Relaxed structures: TiAu

In TiAu, one Ti atom in 16 was replaced by Ag, Cd or Pb. All runs used one cell of 32 atoms, in which the atoms and the lattice relaxed.

Ag substituting for Ti in TiAu (P4/nmm), 1 in 16, relaxed in r2SCAN:
{"group": "I4mm", "cell": {"a": 9.458, "c": 12.101}, "sites": [["Ag", "2a", 0, 0, 0.0723], ["Au", "2a", 0, 0, 0.3059], ["Au", "2a", 0, 0, 0.8042], ["Au", "4b", 0, 0.5, 0.3069], ["Au", "8c", 0.2494, 0.2494, 0.8042], ["Au", "8d", 0, 0.2495, 0.4426], ["Au", "8d", 0, 0.2513, 0.9458], ["Ti", "2a", 0, 0, 0.5546], ["Ti", "4b", 0, 0.5, 0.0574], ["Ti", "8c", 0.2475, 0.2475, 0.5543], ["Ti", "8d", 0, 0.2491, 0.6925], ["Ti", "8d", 0, 0.2561, 0.1941]]}

Ag substituting for Ti in TiAu (P4/nmm), 1 in 16, relaxed in PBEsol:
{"group": "I4mm", "cell": {"a": 9.396, "c": 11.958}, "sites": [["Ag", "2a", 0, 0, 0.0714], ["Au", "2a", 0, 0, 0.3063], ["Au", "2a", 0, 0, 0.8045], ["Au", "4b", 0, 0.5, 0.3073], ["Au", "8c", 0.2495, 0.2495, 0.8047], ["Au", "8d", 0, 0.2495, 0.4426], ["Au", "8d", 0, 0.2514, 0.9451], ["Ti", "2a", 0, 0, 0.5551], ["Ti", "4b", 0, 0.5, 0.0577], ["Ti", "8c", 0.2478, 0.2478, 0.5548], ["Ti", "8d", 0, 0.2492, 0.6925], ["Ti", "8d", 0, 0.2554, 0.1935]]}

Ag substituting for Ti in TiAu (P4/nmm), 1 in 16, relaxed in HSE06:
{"group": "I4mm", "cell": {"a": 9.373, "c": 12.24}, "sites": [["Ag", "2a", 0, 0, 0.0758], ["Au", "2a", 0, 0, 0.3051], ["Au", "2a", 0, 0, 0.8048], ["Au", "4b", 0, 0.5, 0.3084], ["Au", "8c", 0.25, 0.25, 0.8044], ["Au", "8d", 0, 0.249, 0.4415], ["Au", "8d", 0, 0.2503, 0.9458], ["Ti", "2a", 0, 0, 0.5557], ["Ti", "4b", 0, 0.5, 0.0584], ["Ti", "8c", 0.246, 0.246, 0.5544], ["Ti", "8d", 0, 0.2485, 0.6913], ["Ti", "8d", 0, 0.2598, 0.1939]]}

Cd substituting for Ti in TiAu (P4/nmm), 1 in 16, relaxed in r2SCAN:
{"group": "I4mm", "cell": {"a": 9.463, "c": 12.136}, "sites": [["Au", "2a", 0, 0, 0.3062], ["Au", "2a", 0, 0, 0.8041], ["Au", "4b", 0, 0.5, 0.3058], ["Au", "8c", 0.2492, 0.2492, 0.8048], ["Au", "8d", 0, 0.2498, 0.4437], ["Au", "8d", 0, 0.2557, 0.9445], ["Cd", "2a", 0, 0, 0.0623], ["Ti", "2a", 0, 0, 0.5546], ["Ti", "4b", 0, 0.5, 0.0586], ["Ti", "8c", 0.249, 0.249, 0.5553], ["Ti", "8d", 0, 0.2488, 0.6929], ["Ti", "8d", 0, 0.2551, 0.1949]]}

Cd substituting for Ti in TiAu (P4/nmm), 1 in 16, relaxed in PBEsol:
{"group": "I4mm", "cell": {"a": 9.403, "c": 11.99}, "sites": [["Au", "2a", 0, 0, 0.3066], ["Au", "2a", 0, 0, 0.8043], ["Au", "4b", 0, 0.5, 0.3063], ["Au", "8c", 0.2494, 0.2494, 0.8052], ["Au", "8d", 0, 0.2498, 0.4434], ["Au", "8d", 0, 0.2553, 0.944], ["Cd", "2a", 0, 0, 0.0626], ["Ti", "2a", 0, 0, 0.555], ["Ti", "4b", 0, 0.5, 0.0588], ["Ti", "8c", 0.2489, 0.2489, 0.5556], ["Ti", "8d", 0, 0.2488, 0.6927], ["Ti", "8d", 0, 0.2552, 0.1946]]}

Cd substituting for Ti in TiAu (P4/nmm), 1 in 16, relaxed in HSE06:
{"group": "I4mm", "cell": {"a": 9.374, "c": 12.284}, "sites": [["Au", "2a", 0, 0, 0.3056], ["Au", "2a", 0, 0, 0.8048], ["Au", "4b", 0, 0.5, 0.3067], ["Au", "8c", 0.2494, 0.2494, 0.8053], ["Au", "8d", 0, 0.2496, 0.443], ["Au", "8d", 0, 0.255, 0.9441], ["Cd", "2a", 0, 0, 0.0639], ["Ti", "2a", 0, 0, 0.5556], ["Ti", "4b", 0, 0.5, 0.0595], ["Ti", "8c", 0.2483, 0.2483, 0.5561], ["Ti", "8d", 0, 0.2485, 0.6919], ["Ti", "8d", 0, 0.2565, 0.194]]}

Pb substituting for Ti in TiAu (P4/nmm), 1 in 16, relaxed in r2SCAN:
{"group": "I4mm", "cell": {"a": 9.449, "c": 12.248}, "sites": [["Au", "2a", 0, 0, 0.3143], ["Au", "2a", 0, 0, 0.8027], ["Au", "4b", 0, 0.5, 0.3036], ["Au", "8c", 0.2497, 0.2497, 0.8049], ["Au", "8d", 0, 0.2509, 0.4452], ["Au", "8d", 0, 0.2613, 0.9407], ["Pb", "2a", 0, 0, 0.0635], ["Ti", "2a", 0, 0, 0.5555], ["Ti", "4b", 0, 0.5, 0.06], ["Ti", "8c", 0.2495, 0.2495, 0.0557], ["Ti", "8d", 0, 0.2492, 0.6922], ["Ti", "8d", 0, 0.254, 0.1955]]}

Pb substituting for Ti in TiAu (P4/nmm), 1 in 16, relaxed in PBEsol:
{"group": "I4mm", "cell": {"a": 9.391, "c": 12.102}, "sites": [["Au", "2a", 0, 0, 0.3147], ["Au", "2a", 0, 0, 0.803], ["Au", "4b", 0, 0.5, 0.3039], ["Au", "8c", 0.2497, 0.2497, 0.8053], ["Au", "8d", 0, 0.2513, 0.4448], ["Au", "8d", 0, 0.2609, 0.9403], ["Pb", "2a", 0, 0, 0.0633], ["Ti", "2a", 0, 0, 0.5556], ["Ti", "4b", 0, 0.5, 0.0603], ["Ti", "8c", 0.2495, 0.2495, 0.0561], ["Ti", "8d", 0, 0.2491, 0.692], ["Ti", "8d", 0, 0.2539, 0.1954]]}

Pb substituting for Ti in TiAu (P4/nmm), 1 in 16, relaxed in HSE06:
{"group": "I4mm", "cell": {"a": 9.348, "c": 12.408}, "sites": [["Au", "2a", 0, 0, 0.3134], ["Au", "2a", 0, 0, 0.8033], ["Au", "4b", 0, 0.5, 0.3044], ["Au", "8c", 0.25, 0.25, 0.3053], ["Au", "8d", 0, 0.2511, 0.4446], ["Au", "8d", 0, 0.2597, 0.9405], ["Pb", "2a", 0, 0, 0.0651], ["Ti", "2a", 0, 0, 0.5565], ["Ti", "4b", 0, 0.5, 0.0609], ["Ti", "8c", 0.2499, 0.2499, 0.057], ["Ti", "8d", 0, 0.2491, 0.6912], ["Ti", "8d", 0, 0.2547, 0.1942]]}
